Crystal record: Pb2PNbO6 (Pmm2)

This crystal was built from Pb2SbTaO6 (Pmm2; itself made from PbTiO3 by substitution) by replacing Sb by As, then replacing Ta by Nb, then replacing As by P.

PBEsol: plane-wave DFT (VASP), gave the structure
B3LYP: hybrid DFT (VASP), at the PBEsol geometry
MACE-MPA-0: machine-learned potential, relaxed for itself

Computing times, on virtual CPUs of a shared server
Method | k-points | One run
PBEsol (VASP) | 6×3×6 | 2.2 min on 1 CPU
LAK (VASP) | 6×3×6 | 6.1 min on 1 CPU
B3LYP (VASP) | 4×2×3 | 5.8 min on 4 CPUs
MACE-MPA-0 | n/a | under 1 s on 1 CPU
One run is the wall time to compute the 10-atom cell from scratch, at fixed geometry with those k-points, plus any analysis of its bands, orbitals and charges, which differs between methods.

A machine-learned potential finds that this structure, once disturbed, distorts and gains at least 163 meV per atom. The B3LYP k-mesh misses a band edge, which was reached by a step of 0.26 eV along the PBEsol bands. Spin-orbit coupling is left out of the properties listed below, though the crystal holds Pb. The formation energy's elemental references include orthorhombic P.

Method | Band gap (eV) | Formation energy (eV/atom) | Volume per atom (Å³)
PBEsol | 0.00 | −1.767 | 13.94
B3LYP | 0.98 | n/a | n/a
MACE-MPA-0 | n/a | −1.823 | 15.34

It has no band gap in PBEsol.

At 0 K, MACE-MPA-0 finds it unstable, with imaginary vibration at the zone centre (down to 514i cm⁻¹).

The crystal is orthorhombic (Pmm2). Its primitive cell in extended XYZ format, in Å:
10
Lattice="3.9522 0 0 0 8.1218 0 0 0 4.3431" pbc="T T T"
O 1.976 6.214 2.242
O 0 0 2.155
O 1.976 0 4.306
O 1.976 1.908 2.242
O 0 4.061 2.137
O 1.976 4.061 0.318
P 1.976 4.061 1.867
Nb 1.976 0 1.778
Pb 0 5.9 3.681
Pb 0 2.221 3.681

Nb has 5 O at 1.82 to 2.01 Å; P has 3 O at 1.55 to 1.99 Å; Pb has 3 O at 2.40 to 2.46 Å.